Relaxed structures: Mg6CuGa2

One point defect at a time was put into Mg6CuGa2: Mg vacancy (12-fold site); Ga-on-Mg antisite (12-fold site); Ga vacancy. The perfect cell has 27 atoms. Its lattice was held, and the atoms relaxed.

Mg6CuGa2 (P-62m), relaxed in LDA (our DFT code):
{"group": "P-62m", "cell": {"a": 7.61, "c": 3.242}, "sites": [["Cu", "1a", 0, 0, 0], ["Ga", "2d", "1/3", "2/3", 0.5], ["Mg", "3f", 0, 0.3794, 0], ["Mg", "3g", 0, 0.7339, 0.5]]}

A neutral Mg vacancy (12-fold site) in Mg6CuGa2 (P-62m), 27-atom cell, relaxed in r2SCAN (our DFT code):
{"group": "Amm2", "cell": {"a": 9.858, "b": 13.4, "c": 7.736}, "sites": [["Cu", "2b", 0.5, 0, 0.0058], ["Cu", "4c", 0.1399, 0, 0.9871], ["Ga", "4d", 0, 0.1697, 0.4946], ["Ga", "8f", 0.3246, 0.1677, 0.4989], ["Mg", "2b", 0.5, 0, 0.3815], ["Mg", "4c", 0.1595, 0, 0.3987], ["Mg", "4c", 0.3365, 0, 0.7407], ["Mg", "4d", 0, 0.1383, 0.1425], ["Mg", "4e", 0.5, 0.1944, 0.8105], ["Mg", "8f", 0.1582, 0.1798, 0.8048], ["Mg", "8f", 0.3245, 0.1288, 0.1299]]}

A neutral Mg vacancy (12-fold site) in Mg6CuGa2 (P-62m), 27-atom cell, relaxed in PBEsol (VASP):
{"group": "Amm2", "cell": {"a": 9.839, "b": 13.382, "c": 7.726}, "sites": [["Cu", "2b", 0.5, 0, 0.0059], ["Cu", "4c", 0.1385, 0, 0.9841], ["Ga", "4d", 0, 0.1701, 0.4947], ["Ga", "8f", 0.3253, 0.1681, 0.4986], ["Mg", "2b", 0.5, 0, 0.3806], ["Mg", "4c", 0.1593, 0, 0.4021], ["Mg", "4c", 0.3365, 0, 0.7402], ["Mg", "4d", 0, 0.1378, 0.1433], ["Mg", "4e", 0.5, 0.1939, 0.8106], ["Mg", "8f", 0.1578, 0.179, 0.8045], ["Mg", "8f", 0.3235, 0.1284, 0.1302]]}

A neutral Mg vacancy (12-fold site) in Mg6CuGa2 (P-62m), 27-atom cell, relaxed in LDA (our DFT code):
{"group": "Amm2", "cell": {"a": 9.725, "b": 13.181, "c": 7.61}, "sites": [["Cu", "2b", 0.5, 0, 0.0062], ["Cu", "4c", 0.1387, 0, 0.9852], ["Ga", "4d", 0, 0.1707, 0.4938], ["Ga", "8f", 0.3251, 0.1681, 0.4986], ["Mg", "2b", 0.5, 0, 0.3805], ["Mg", "4c", 0.159, 0, 0.4031], ["Mg", "4c", 0.3365, 0, 0.7416], ["Mg", "4d", 0, 0.1374, 0.1428], ["Mg", "4e", 0.5, 0.1941, 0.8107], ["Mg", "8f", 0.1573, 0.1784, 0.8039], ["Mg", "8f", 0.3233, 0.1279, 0.1297]]}

A neutral Ga-on-Mg antisite (12-fold site) in Mg6CuGa2 (P-62m), 27-atom cell, relaxed in r2SCAN (our DFT code):
{"group": "Amm2", "cell": {"a": 9.858, "b": 13.4, "c": 7.736}, "sites": [["Cu", "2b", 0.5, 0, 0.9985], ["Cu", "4c", 0.1443, 0, 0.9891], ["Ga", "2a", 0, 0, 0.7254], ["Ga", "4d", 0, 0.1652, 0.5068], ["Ga", "8f", 0.332, 0.1673, 0.4978], ["Mg", "2b", 0.5, 0, 0.3795], ["Mg", "4c", 0.1654, 0, 0.3886], ["Mg", "4c", 0.3312, 0, 0.7367], ["Mg", "4d", 0, 0.1382, 0.146], ["Mg", "4e", 0.5, 0.1921, 0.8082], ["Mg", "8f", 0.1658, 0.1869, 0.8097], ["Mg", "8f", 0.3292, 0.1288, 0.129]]}

A neutral Ga-on-Mg antisite (12-fold site) in Mg6CuGa2 (P-62m), 27-atom cell, relaxed in PBEsol (VASP):
{"group": "Amm2", "cell": {"a": 9.839, "b": 13.382, "c": 7.726}, "sites": [["Cu", "2b", 0.5, 0, 0.9981], ["Cu", "4c", 0.1452, 0, 0.9899], ["Ga", "2a", 0, 0, 0.726], ["Ga", "4d", 0, 0.1656, 0.506], ["Ga", "8f", 0.3313, 0.1676, 0.4977], ["Mg", "2b", 0.5, 0, 0.379], ["Mg", "4c", 0.1648, 0, 0.388], ["Mg", "4c", 0.3307, 0, 0.736], ["Mg", "4d", 0, 0.1379, 0.1456], ["Mg", "4e", 0.5, 0.1917, 0.8084], ["Mg", "8f", 0.1649, 0.1864, 0.8102], ["Mg", "8f", 0.3288, 0.129, 0.1293]]}

A neutral Ga-on-Mg antisite (12-fold site) in Mg6CuGa2 (P-62m), 27-atom cell, relaxed in LDA (our DFT code):
{"group": "Amm2", "cell": {"a": 9.725, "b": 13.181, "c": 7.61}, "sites": [["Cu", "2b", 0.5, 0, 0.9983], ["Cu", "4c", 0.1452, 0, 0.9897], ["Ga", "2a", 0, 0, 0.7268], ["Ga", "4d", 0, 0.1653, 0.5062], ["Ga", "8f", 0.332, 0.1675, 0.4977], ["Mg", "2b", 0.5, 0, 0.3787], ["Mg", "4c", 0.1653, 0, 0.3884], ["Mg", "4c", 0.3309, 0, 0.7374], ["Mg", "4d", 0, 0.1375, 0.1452], ["Mg", "4e", 0.5, 0.1916, 0.8085], ["Mg", "8f", 0.1653, 0.1865, 0.81], ["Mg", "8f", 0.3288, 0.1284, 0.1287]]}

A neutral Ga vacancy in Mg6CuGa2 (P-62m), 27-atom cell, relaxed in r2SCAN (our DFT code):
{"group": "P-6", "cell": {"a": 7.736, "c": 9.858}, "sites": [["Cu", "1b", 0, 0, 0.5], ["Cu", "2g", 0, 0, 0.178], ["Ga", "1c", "1/3", "2/3", 0], ["Ga", "2h", "1/3", "2/3", 0.3218], ["Ga", "2i", "2/3", "1/3", 0.3487], ["Mg", "3j", 0.0104, 0.2589, 0], ["Mg", "3k", 0.0102, 0.6281, 0.5], ["Mg", "6l", 0.0008, 0.2702, 0.3343], ["Mg", "6l", 0.3945, 0.3778, 0.1685]]}

A neutral Ga vacancy in Mg6CuGa2 (P-62m), 27-atom cell, relaxed in PBEsol (VASP):
{"group": "P-6", "cell": {"a": 7.726, "c": 9.839}, "sites": [["Cu", "1b", 0, 0, 0.5], ["Cu", "2g", 0, 0, 0.1767], ["Ga", "1c", "1/3", "2/3", 0], ["Ga", "2h", "1/3", "2/3", 0.3158], ["Ga", "2i", "2/3", "1/3", 0.3519], ["Mg", "3j", 0.0117, 0.2611, 0], ["Mg", "3k", 0.0137, 0.6292, 0.5], ["Mg", "6l", 0.0011, 0.2699, 0.3338], ["Mg", "6l", 0.398, 0.376, 0.1667]]}

A neutral Ga vacancy in Mg6CuGa2 (P-62m), 27-atom cell, relaxed in LDA (our DFT code):
{"group": "P-6", "cell": {"a": 7.61, "c": 9.725}, "sites": [["Cu", "1b", 0, 0, 0.5], ["Cu", "2g", 0, 0, 0.176], ["Ga", "1c", "1/3", "2/3", 0], ["Ga", "2h", "1/3", "2/3", 0.3183], ["Ga", "2i", "2/3", "1/3", 0.3502], ["Mg", "3j", 0.0107, 0.2601, 0], ["Mg", "3k", 0.0122, 0.6288, 0.5], ["Mg", "6l", 0.001, 0.2687, 0.3338], ["Mg", "6l", 0.3961, 0.3765, 0.1674]]}
